Relaxed structures: MgGeO3

In MgGeO3, a fraction x of the Ge atoms was replaced by Si. Every composition used one cell of 10 atoms with 2 of these sites, and the atoms and the lattice relaxed.

MgGeO3 (R-3), relaxed in BLYP+D3(BJ) (SIESTA):
{"group": "R-3", "cell": {"a": 5.037, "c": 13.784}, "sites": [["Ge", "6c", 0, 0, 0.1512], ["Mg", "6c", 0, 0, 0.3594], ["O", "18f", 0.0201, 0.6443, 0.4208]]}

Mg2SiGeO6 (R3), relaxed in LDA (ABINIT):
{"group": "R3", "cell": {"a": 4.808, "c": 13.474}, "sites": [["Ge", "3a", 0, 0, 0.8458], ["Mg", "3a", 0, 0, 0.3607], ["Mg", "3a", 0, 0, 0.6423], ["O", "9b", 0.0006, 0.3762, 0.4233], ["O", "9b", 0.0477, 0.6841, 0.9083], ["Si", "3a", 0, 0, 0.1561]]}

Mg2SiGeO6 (R3), relaxed in BLYP+D3(BJ) (SIESTA):
{"group": "R3", "cell": {"a": 4.914, "c": 13.616}, "sites": [["Ge", "3a", 0, 0, 0.8478], ["Mg", "3a", 0, 0, 0.3626], ["Mg", "3a", 0, 0, 0.6421], ["O", "9b", 0.0436, 0.3342, 0.7552], ["O", "9b", 0.0469, 0.6803, 0.909], ["Si", "3a", 0, 0, 0.1547]]}
